Relaxed structures: TiMoS4

In TiMoS4, every Ti atom was replaced by Sn or Hf. Each began in the structure of TiMoS4, and the atoms and the lattice relaxed within its symmetry.

SnMoS4 (P-6m2), held on the lattice of TiMoS4, relaxed in PBE+D3(BJ) (VASP):
{"group": "P-6m2", "cell": {"a": 3.218, "c": 11.869}, "sites": [["Mo", "1d", "1/3", "2/3", 0.5], ["S", "2h", "1/3", "2/3", 0.1414], ["S", "2i", "2/3", "1/3", 0.3703], ["Sn", "1e", "2/3", "1/3", 0]]}
